Relaxed structures: Pb2BiSbS6

In Pb2BiSbS6, every Sb atom was replaced by P, As or Ta. Each began in the structure of Pb2BiSbS6, and the atoms and the lattice relaxed within its symmetry.

Pb2BiSbS6 (C2/m), unstable to distortion according to a learned potential, relaxed in RPBE (SIESTA):
{"group": "C2/m", "cell": {"a": 12.36, "b": 7.278, "c": 7.387, "beta": 123.34}, "sites": [["Bi", "2a", 0, 0, 0], ["Pb", "4i", 0.2479, 0, 0.7076], ["S", "4i", 0.2308, 0.5, 0.8521], ["S", "8j", 0.0777, 0.2556, 0.3387], ["Sb", "2d", 0, 0.5, 0.5]]}

Pb2BiPS6 (C2/m), unstable to distortion according to a learned potential, relaxed in RPBE (SIESTA):
{"group": "C2/m", "cell": {"a": 11.663, "b": 6.923, "c": 7.171, "beta": 121.62}, "sites": [["Bi", "2a", 0, 0, 0], ["P", "2d", 0, 0.5, 0.5], ["Pb", "4i", 0.242, 0, 0.7131], ["S", "4i", 0.2133, 0.5, 0.8175], ["S", "8j", 0.0683, 0.265, 0.3465]]}

Pb2BiAsS6 (C2/m), unstable to distortion according to a learned potential, relaxed in RPBE (SIESTA):
{"group": "C2/m", "cell": {"a": 12.005, "b": 7.216, "c": 7.178, "beta": 122.12}, "sites": [["As", "2d", 0, 0.5, 0.5], ["Bi", "2a", 0, 0, 0], ["Pb", "4i", 0.2458, 0, 0.7066], ["S", "4i", 0.2257, 0.5, 0.8479], ["S", "8j", 0.0733, 0.2577, 0.3396]]}

Pb2BiTaS6 (C2/m), unstable to distortion according to a learned potential, relaxed in RPBE (SIESTA):
{"group": "C2/m", "cell": {"a": 12.156, "b": 7.166, "c": 7.295, "beta": 124.18}, "sites": [["Bi", "2a", 0, 0, 0], ["Pb", "4i", 0.2475, 0.5, 0.2942], ["S", "4i", 0.2221, 0.5, 0.8394], ["S", "8j", 0.071, 0.2581, 0.3433], ["Ta", "2d", 0, 0.5, 0.5]]}

Pb2BiPS6 (C2/m), held on the lattice of Pb2BiSbS6, relaxed in PBE (VASP):
{"group": "C2/m", "cell": {"a": 12.13, "b": 7.176, "c": 7.298, "beta": 123.18}, "sites": [["Bi", "2a", 0, 0, 0], ["P", "2d", 0, 0.5, 0.5], ["Pb", "4i", 0.2493, 0, 0.6992], ["S", "4i", 0.2095, 0.5, 0.8128], ["S", "8j", 0.0681, 0.268, 0.3463]]}

Pb2BiPS6 (C2/m), held on the lattice of Pb2BiSbS6, relaxed in RPBE (SIESTA):
{"group": "C2/m", "cell": {"a": 12.36, "b": 7.278, "c": 7.387, "beta": 123.34}, "sites": [["Bi", "2a", 0, 0, 0], ["P", "2d", 0, 0.5, 0.5], ["Pb", "4i", 0.2488, 0.5, 0.299], ["S", "4i", 0.2079, 0.5, 0.8141], ["S", "8j", 0.0701, 0.2675, 0.3486]]}
